Relaxed structures: CdZn5S6

One point defect at a time was put into CdZn5S6: S vacancy (site 1 of 6); S vacancy (site 5 of 6); Zn vacancy (site 3 of 5). The perfect cell has 36 atoms. Its lattice was held, and the atoms relaxed.

CdZn5S6 (P3m1), relaxed in PBEsol (VASP):
{"group": "P3m1", "cell": {"a": 3.832, "c": 18.961}, "sites": [["Cd", "1a", 0, 0, 0.6634], ["S", "1a", 0, 0, 0.2064], ["S", "1a", 0, 0, 0.5312], ["S", "1b", "1/3", "2/3", 0.3685], ["S", "1b", "1/3", "2/3", 0.8819], ["S", "1c", "2/3", "1/3", 0.0444], ["S", "1c", "2/3", "1/3", 0.7208], ["Zn", "1a", 0, 0, 0.3287], ["Zn", "1b", "1/3", "2/3", 0.0044], ["Zn", "1b", "1/3", "2/3", 0.4911], ["Zn", "1c", "2/3", "1/3", 0.1667], ["Zn", "1c", "2/3", "1/3", 0.8425]]}

A neutral S vacancy (site 1 of 6) in CdZn5S6 (P3m1), 36-atom cell, relaxed in PBEsol (VASP):
35
Lattice="0 6.638 0 -5.7487 3.319 0 0 0 18.961" pbc="T T T"
S -3.759 2.313 2.055
S -5.625 5.545 2.055
S -1.858 5.565 2.216
Zn -1.836 1.2 2.858
Zn -5.627 7.767 2.858
Zn -3.8 4.444 2.982
S -1.88 1.141 5.195
S -5.701 7.758 5.195
S -3.795 4.447 5.284
Cd -5.739 3.325 6.343
Cd -1.856 3.332 6.355
Cd -3.791 6.684 6.355
S -1.949 3.3 8.879
S -3.865 6.619 8.879
S -0.033 6.619 8.877
Zn -0.04 2.195 9.682
Zn -1.951 5.511 9.678
Zn -3.868 8.824 9.682
S -0.095 2.187 12.022
S -1.979 5.495 12.014
S -3.902 8.781 12.022
Zn -2.03 3.297 12.83
Zn -3.908 6.551 12.83
Zn -0.049 6.61 12.781
S -0.074 6.595 15.104
S -2.105 3.3 15.172
S -3.943 6.484 15.172
Zn -0.114 4.367 15.78
Zn -2.024 7.675 15.78
Zn -4.022 4.316 16.313
S -1.903 1.206 18.095
S -5.656 7.705 18.095
Zn -3.887 2.612 18.627
Zn -5.43 5.285 18.627
Zn -1.551 5.742 18.935

A neutral S vacancy (site 5 of 6) in CdZn5S6 (P3m1), 36-atom cell, relaxed in PBEsol (VASP):
35
Lattice="0 6.638 0 -5.7487 3.319 0 0 0 18.961" pbc="T T T"
S -3.842 2.22 2.24
S -0.015 2.218 2.24
S -1.937 5.539 2.24
Zn -3.852 4.431 3.034
Zn -0.015 4.442 3.027
Zn -1.928 7.75 3.034
S -1.938 1.141 5.357
S -3.835 4.461 5.357
S -0.012 4.543 5.354
Cd -0.012 0.114 6.542
Cd -1.889 3.362 6.452
Cd -3.885 6.681 6.453
S -1.874 3.43 8.98
S -3.897 6.75 8.98
S -0.012 0.263 9.076
Zn -3.854 2.359 9.646
Zn -1.918 5.678 9.646
Zn -0.012 2.489 10.2
S -3.75 2.189 11.968
S -2.025 5.509 11.968
Zn -1.546 3.214 12.49
Zn -4.234 6.532 12.486
Zn -0.013 6.202 12.809
S -1.876 3.234 14.878
S -3.9 6.553 14.876
S -0.013 6.568 15.044
Zn -3.789 4.364 15.693
Zn -1.987 7.682 15.692
Zn -0.013 4.308 15.792
S -3.835 4.388 18.042
S -1.941 7.707 18.041
S -0.014 4.387 18.103
Zn -0.014 2.164 18.853
Zn -1.94 5.506 18.864
Zn -3.836 8.825 18.864

A neutral Zn vacancy (site 3 of 5) in CdZn5S6 (P3m1), 36-atom cell, spin-polarized, relaxed in PBEsol (VASP):
{"group": "P31m", "cell": {"a": 6.638, "c": 18.961}, "sites": [["Cd", "3c", 0, 0.3138, 0.6666], ["S", "1a", 0, 0, 0.0425], ["S", "1a", 0, 0, 0.7357], ["S", "2b", "1/3", "2/3", 0.0427], ["S", "2b", "1/3", "2/3", 0.7198], ["S", "3c", 0, 0.3326, 0.533], ["S", "3c", 0, 0.3332, 0.2058], ["S", "3c", 0, 0.6664, 0.369], ["S", "3c", 0, 0.6683, 0.879], ["Zn", "1a", 0, 0, 0.1646], ["Zn", "2b", "1/3", "2/3", 0.1651], ["Zn", "2b", "1/3", "2/3", 0.8439], ["Zn", "3c", 0, 0.3331, 0.3286], ["Zn", "3c", 0, 0.6663, 0.9996], ["Zn", "3c", 0, 0.6666, 0.4923]]}
